Relaxed structures: Si3GeSn2

Films of Si3GeSn2 with (11-20) faces were cut to different thicknesses. Hydrogen caps every broken bond. The in-plane lattice was held at the bulk's, and all atoms relaxed.

Si3GeSn2 (P3m1), relaxed in r2SCAN (VASP):
{"group": "P3m1", "cell": {"a": 4.087, "c": 10.315}, "sites": [["Ge", "1b", "1/3", "2/3", 0.8431], ["Si", "1a", 0, 0, 0.7725], ["Si", "1b", "1/3", "2/3", 0.0774], ["Si", "1c", "2/3", "1/3", 0.1419], ["Sn", "1a", 0, 0, 0.5223], ["Sn", "1c", "2/3", "1/3", 0.3929]]}

Si3GeSn2 (P3m1), relaxed in PBEsol (GPAW):
{"group": "P3m1", "cell": {"a": 4.075, "c": 10.299}, "sites": [["Ge", "1b", "1/3", "2/3", 0.843], ["Si", "1a", 0, 0, 0.7724], ["Si", "1b", "1/3", "2/3", 0.0781], ["Si", "1c", "2/3", "1/3", 0.1416], ["Sn", "1a", 0, 0, 0.5225], ["Sn", "1c", "2/3", "1/3", 0.3924]]}

The (11-20) surface of Si3GeSn2 (P3m1), 4.1 Å film, hydrogen-capped, relaxed in r2SCAN (VASP):
24
Lattice="10.3156 0 0 0 7.0793 0 0 0 17.6715" pbc="T T F"
H 5.493 2.477 6.313
H 5.716 7.005 6.358
H 1.86 4.015 6.602
H 9.316 5.435 6.637
H 2.088 0.465 6.708
H 9.077 1.808 6.734
Sn 5.025 3.459 7.643
Sn 6.159 5.993 7.674
Si 2.442 3.44 7.849
Si 8.747 6.001 7.896
Si 9.534 1.149 7.994
Ge 1.623 1.186 7.988
Ge 1.623 4.726 9.684
Si 9.534 4.689 9.678
Si 8.747 2.461 9.775
Si 2.442 6.979 9.823
Sn 6.159 2.454 9.998
Sn 5.025 6.998 10.029
H 9.077 5.347 10.938
H 9.316 1.896 11.034
H 2.088 4.005 10.964
H 1.86 0.475 11.07
H 5.716 3.465 11.313
H 5.493 6.016 11.358

The (11-20) surface of Si3GeSn2 (P3m1), 4.1 Å film, hydrogen-capped, relaxed in PBEsol (GPAW):
24
Lattice="10.299 0 0 0 7.0581 0 0 0 17.6715" pbc="T T F"
H 5.496 2.44 6.33
H 5.694 7.002 6.364
H 1.865 4.033 6.59
H 9.299 5.401 6.623
H 2.094 0.447 6.681
H 9.047 1.815 6.72
Sn 5.025 3.444 7.651
Sn 6.143 5.975 7.675
Si 2.449 3.44 7.848
Si 8.723 5.978 7.894
Si 9.512 1.145 7.99
Ge 1.622 1.185 7.977
Ge 1.622 4.714 9.694
Si 9.512 4.674 9.681
Si 8.723 2.449 9.778
Si 2.449 6.969 9.823
Sn 6.143 2.446 9.996
Sn 5.025 6.973 10.02
H 9.299 1.872 11.048
H 2.094 3.976 10.991
H 9.047 5.344 10.952
H 1.865 0.504 11.081
H 5.694 3.473 11.308
H 5.496 5.969 11.342

The (11-20) surface of Si3GeSn2 (P3m1), 6.1 Å film, hydrogen-capped, relaxed in r2SCAN (VASP):
30
Lattice="10.3156 0 0 0 7.0793 0 0 0 19.709" pbc="T T F"
H 5.29 2.424 6.204
H 5.929 7.012 6.211
H 2.075 0.547 6.681
H 1.729 4.091 6.726
H 9.048 1.746 6.751
H 9.472 5.388 6.764
Sn 4.959 3.487 7.517
Sn 6.239 5.947 7.527
Si 2.387 3.494 7.925
Si 9.522 1.145 8.033
Ge 1.616 1.204 7.998
Si 8.808 5.952 7.978
Si 8.721 2.419 9.855
Sn 6.106 2.462 9.855
Ge 1.643 4.732 9.855
Si 9.518 4.693 9.855
Si 2.472 7.027 9.855
Sn 5.075 6.971 9.855
Si 9.522 1.145 11.676
Ge 1.616 1.204 11.711
Si 8.808 5.952 11.731
Si 2.387 3.494 11.784
Sn 4.959 3.487 12.192
Sn 6.239 5.947 12.182
H 9.472 5.388 12.945
H 2.075 0.547 13.028
H 9.048 1.746 12.958
H 1.729 4.091 12.984
H 5.29 2.424 13.505
H 5.929 7.012 13.498

The (11-20) surface of Si3GeSn2 (P3m1), 6.1 Å film, hydrogen-capped, relaxed in PBEsol (GPAW):
30
Lattice="10.299 0 0 0 7.0581 0 0 0 19.709" pbc="T T F"
H 5.307 2.391 6.224
H 5.901 7.022 6.231
H 2.077 0.525 6.657
H 9.019 1.746 6.737
H 1.728 4.103 6.71
H 9.458 5.355 6.753
Sn 4.958 3.477 7.524
Sn 6.224 5.933 7.536
Si 2.393 3.489 7.92
Si 9.5 1.139 8.034
Ge 1.615 1.2 7.992
Si 8.785 5.928 7.979
Si 8.696 2.409 9.855
Sn 6.089 2.462 9.855
Ge 1.645 4.72 9.855
Si 9.499 4.674 9.855
Sn 5.075 6.95 9.855
Si 2.478 7.011 9.855
Si 9.5 1.139 11.675
Ge 1.615 1.2 11.717
Si 8.785 5.928 11.73
Si 2.393 3.489 11.789
Sn 4.958 3.477 12.185
Sn 6.224 5.933 12.173
H 9.019 1.746 12.972
H 1.728 4.103 12.999
H 9.458 5.355 12.956
H 2.077 0.525 13.052
H 5.307 2.391 13.485
H 5.901 7.022 13.478

The (11-20) surface of Si3GeSn2 (P3m1), 8.2 Å film, hydrogen-capped, relaxed in r2SCAN (VASP):
36
Lattice="10.3156 0 0 0 7.0793 0 0 0 21.7465" pbc="T T F"
H 5.186 2.426 6.093
H 6.042 7.005 6.096
H 2.098 0.54 6.729
H 9.005 1.754 6.817
H 1.691 4.098 6.758
H 9.521 5.381 6.823
Sn 4.944 3.496 7.423
Sn 6.259 5.936 7.43
Si 2.379 3.508 7.946
Ge 1.606 1.215 8.026
Si 8.813 5.939 8.015
Si 9.525 1.138 8.075
Sn 6.148 2.438 9.717
Sn 5.038 6.998 9.71
Si 8.753 2.393 9.916
Ge 1.646 4.73 9.901
Si 9.507 4.702 9.92
Si 2.444 7.052 9.895
Ge 1.646 1.191 11.845
Si 9.507 1.162 11.826
Si 8.753 5.933 11.83
Si 2.444 3.512 11.851
Sn 5.038 3.459 12.036
Sn 6.148 5.977 12.03
Si 8.813 2.4 13.732
Si 9.525 4.678 13.671
Ge 1.606 4.755 13.721
Si 2.379 7.048 13.801
Sn 6.259 2.396 14.317
Sn 4.944 7.035 14.324
H 9.521 1.841 14.924
H 9.005 5.294 14.93
H 1.691 0.559 14.988
H 2.098 4.079 15.017
H 6.042 3.465 15.65
H 5.186 5.966 15.653

The (11-20) surface of Si3GeSn2 (P3m1), 8.2 Å film, hydrogen-capped, relaxed in PBEsol (GPAW):
36
Lattice="10.299 0 0 0 7.0581 0 0 0 21.7465" pbc="T T F"
H 5.205 2.392 6.117
H 6.013 7.011 6.118
H 2.101 0.522 6.701
H 1.692 4.114 6.746
H 8.969 1.755 6.805
H 9.51 5.348 6.815
Sn 4.945 3.484 7.435
Sn 6.245 5.92 7.442
Si 2.386 3.505 7.943
Ge 1.604 1.213 8.016
Si 8.791 5.915 8.019
Si 9.501 1.132 8.076
Sn 6.134 2.433 9.722
Sn 5.034 6.975 9.713
Si 8.731 2.385 9.919
Ge 1.646 4.719 9.904
Si 9.489 4.683 9.924
Si 2.447 7.035 9.892
Ge 1.646 1.19 11.842
Si 9.489 1.154 11.822
Si 8.731 5.914 11.827
Si 2.447 3.506 11.854
Sn 5.034 3.446 12.034
Sn 6.134 5.962 12.025
Si 8.791 2.386 13.728
Ge 1.604 4.742 13.731
Si 9.501 4.662 13.671
Si 2.386 7.034 13.804
Sn 6.245 2.391 14.304
Sn 4.945 7.013 14.311
H 9.51 1.819 14.932
H 8.969 5.284 14.942
H 1.692 0.585 15
H 2.101 4.051 15.046
H 6.013 3.482 15.628
H 5.205 5.921 15.63
